Computed properties of Co3SiGe3 (Cm)

Co3SiGe3 was modelled from Co3Ge4 (C2/m) by replacing 25% of the Ge by Si in an ordered pattern.

The geometry is from r2SCAN (our DFT code, 500 eV cutoff) under symmetry constraints. Values from the hybrid HSE06 (our DFT code) and PBEsol (our DFT code) follow a separate relaxation.

Computing times, on virtual CPUs of a shared AMD EPYC server
Method | k-points | One run
r2SCAN (our DFT code) | 11×11×8 | 3.9 min on 1 CPU
r2SCAN (VASP) | 11×11×8 | not given
PBEsol (our DFT code) | 11×11×8 | 2.7 min on 1 CPU
r2SCAN (our DFT code, second run) | 11×11×8 | 2.5 min on 1 CPU
HSE06 (our DFT code) | 9×9×7 | 97 s on 8 CPUs
RPA@r2SCAN (VASP) | n/a | not given
One run is the wall time to compute the 7-atom cell from scratch, at fixed geometry with those k-points, plus any analysis of its bands, orbitals and charges, which differs between methods. The RPA's time for a cell covers about twenty starts of its program, on the primitive cell and several k-meshes, which count as one run.

The properties listed below are for a state with no moment on Co. HSE06 tends to make a metal's bands too wide and its moments too large, so a GGA is often nearer to measurement. The density of states is a broadened average over interpolated bands, and can be 20% or more from the value at the Fermi level itself.

{"space_group": "Cm (No. 8)", "abc_angstrom": [11.069, 3.679, 4.722], "angles": [90, 102.36, 90], "sites": [["Co", "2a", 0.9969, 0, 0.0066], ["Co", "2a", 0.791, 0, 0.6665], ["Co", "2a", 0.2138, 0, 0.3306], ["Si", "2a", 0.8172, 0, 0.1724], ["Ge", "2a", 0.1809, 0, 0.8255], ["Ge", "2a", 0.5665, 0, 0.3167], ["Ge", "2a", 0.4336, 0, 0.6816]]}

At 0 K, PBEsol finds no imaginary vibration at the zone centre. The RPA's numerical error is about 5 meV per atom in a crystal with a clear gap and 15 in one without, or at times three times that, so it doesn't resolve smaller differences. Its formation energies count from magnetic elements whose own energies can be 0.1 to 0.2 eV per atom off. In RPA@r2SCAN (VASP), at the r2SCAN geometry, this crystal's formation energy from the elements is −0.070 eV/atom.

Property | r2SCAN | HSE06 | PBEsol
Formation energy (eV/atom) | −0.048 | 0.079 | −0.271
Volume per atom (Å³) | 13.42 | 13.23 | 13.28
Density of states within 0.4 eV of E_F (states/eV per atom) | 0.75 | 0.45 | 0.81

It has no band gap in r2SCAN, and the states at the Fermi level are mainly Co d. It has none in HSE06 either.